Ba3SrSeTe3 (Amm2)

Ba3SrSeTe3 was built from Ba4SeTe3 (Cmmm) by replacing 25% of the Ba by Sr in an ordered pattern.

VASP relaxed the cell in r2SCAN, with PBE PAW potentials (Se, Sr_sv, Te, Ba_sv_GW), a 520 eV cutoff, Gaussian smearing of 0.02 eV. A copy was also relaxed with the hybrid HSE06 (VASP), PBEsol (VASP) and the machine-learned potential PET-OMAD-S.

Computing times, on virtual CPUs of a shared AMD EPYC server
Method | k-points | One run
r2SCAN (VASP) | 3×3×6 | 5.8 min on 1 CPU
PBEsol (VASP) | 3×3×6 | 3.3 min on 1 CPU
HSEsol (VASP) | 2×2×3 | 3.1 min on 4 CPUs
HSE06 (VASP) | 2×2×3 | 2.3 min on 12 CPUs
PET-OMAD-S | n/a | under 1 s on 1 CPU
One run is the wall time to compute the 8-atom cell from scratch, at fixed geometry with those k-points, plus any analysis of its bands, orbitals and charges, which differs between methods. Semilocal runs correct the energies, forces and stresses of HSEsol (VASP) and HSE06 (VASP) for a coarse k-mesh, and a single run's time leaves them out.

Spin-orbit coupling is left out of the properties listed below, though the crystal holds Te. The HSE06 k-mesh is coarse, which can put its gap about 0.05 eV off.

The crystal is orthorhombic (Amm2). Its primitive cell in POSCAR format:
Ba3SrSeTe3
1.0
4.8736 -6.8578 0
4.8736 6.8578 0
0 0 4.8687
Se Te Sr Ba
1 3 1 3
Direct
0.0074 0.0074 0.5
0.4921 0.4921 0.5
0.0045 0.4951 0
0.4951 0.0045 0
0.2413 0.2413 0
0.759 0.759 0
0.7562 0.2444 0.5
0.2444 0.7562 0.5

Sr has 2 Se at 3.34 and 4 Te at 3.37 to 3.45 Å.

At 0 K, PET-OMAD-S finds no imaginary vibration in a supercell of 64 atoms. Its r2SCAN energy of mixing from Ba4SeTe3 and Sr4SeTe3 in the Cmmm structure is +14 meV/atom.

Property | r2SCAN | HSE06 | PBEsol | PET-OMAD-S
Band gap (eV) | 2.01 | 2.37 | 1.46 | n/a
Formation energy (eV/atom) | −2.143 | −2.063 | −1.825 | −1.799
Volume per atom (Å³) | 40.68 | 40.36 | 38.80 | 38.81
Bulk modulus (GPa) | 33 | n/a | 35 | 34
Harmonic-mean hole mass (m_e) | 0.44 | 0.41 | 0.40 | n/a
Shear modulus (GPa) | 20 | n/a | 20 | 18
Debye temperature from elasticity (K) | 193 | n/a | 191 | 184

In r2SCAN the gap is direct; the valence edge is mainly Te p; the conduction edge is mainly Ba d.